Crystal record: Al2B4N5P (P-3m1)

The starting structure is that of BN (P-3m1), with 1/6 of the N replaced by P and 1/3 of the B replaced by Al in one ordered arrangement.

How was it computed?
PBE+D3(BJ): plane-wave DFT (VASP), gave the structure

Computing times, on virtual CPUs of a shared server
Method | k-points | One run
PBE+D3(BJ) (VASP) | 15×15×2 | 6.4 min on 1 CPU
One run is the wall time to compute the 12-atom cell from scratch, at fixed geometry with those k-points, plus any analysis of its bands, orbitals and charges, which differs between methods.

A machine-learned potential finds that this structure, once disturbed, distorts and gains at least 486 meV per atom. The density of states is a broadened average over interpolated bands, and can be 20% or more from the value at the Fermi level itself. The formation energy's elemental references include orthorhombic P.

Where are the atoms?
The crystal is trigonal (P-3m1). Its primitive cell in extended XYZ format, in Å:
12
Lattice="2.5178 0 0 -1.2589 2.1805 0 0 0 24.4544" pbc="T T T"
B 0 1.454 5.937
B 1.259 0.727 9.463
B 0 1.454 14.991
B 1.259 0.727 18.518
N 0 0 18.522
N 0 0 5.932
N 0 0 9.437
N 0 0 12.227
N 0 0 15.017
Al 0 1.454 22.003
Al 1.259 0.727 2.451
P 0 0 0

What does the calculation predict?
Property | PBE+D3(BJ)
Formation energy (eV/atom) | −0.289
Volume per atom (Å³) | 11.19
Density of states within 0.4 eV of E_F (states/eV per atom) | 0.23

It has no band gap in PBE+D3(BJ), and the states at the Fermi level are mainly N p.